Relaxed structures: Cd2Hg6SeSTe6

In Cd2Hg6SeSTe6, every Cd atom was replaced by Mg, Zn or Pb. Each began in the structure of Cd2Hg6SeSTe6, and the atoms and the lattice relaxed within its symmetry.

Pb2Hg6SeSTe6 (R3m), held on the lattice of Cd2Hg6SeSTe6, relaxed in PBEsol (VASP):
{"group": "R3m", "cell": {"a": 9.018, "c": 22.197}, "sites": [["Hg", "9b", 0.0005, 0.5002, 0.9856], ["Hg", "9b", 0.0091, 0.5045, 0.4869], ["Pb", "3a", 0, 0, 0.0317], ["Pb", "3a", 0, 0, 0.5278], ["S", "3a", 0, 0, 0.658], ["Se", "3a", 0, 0, 0.169], ["Te", "9b", 0.0164, 0.5082, 0.1149], ["Te", "9b", 0.02, 0.51, 0.6171]]}
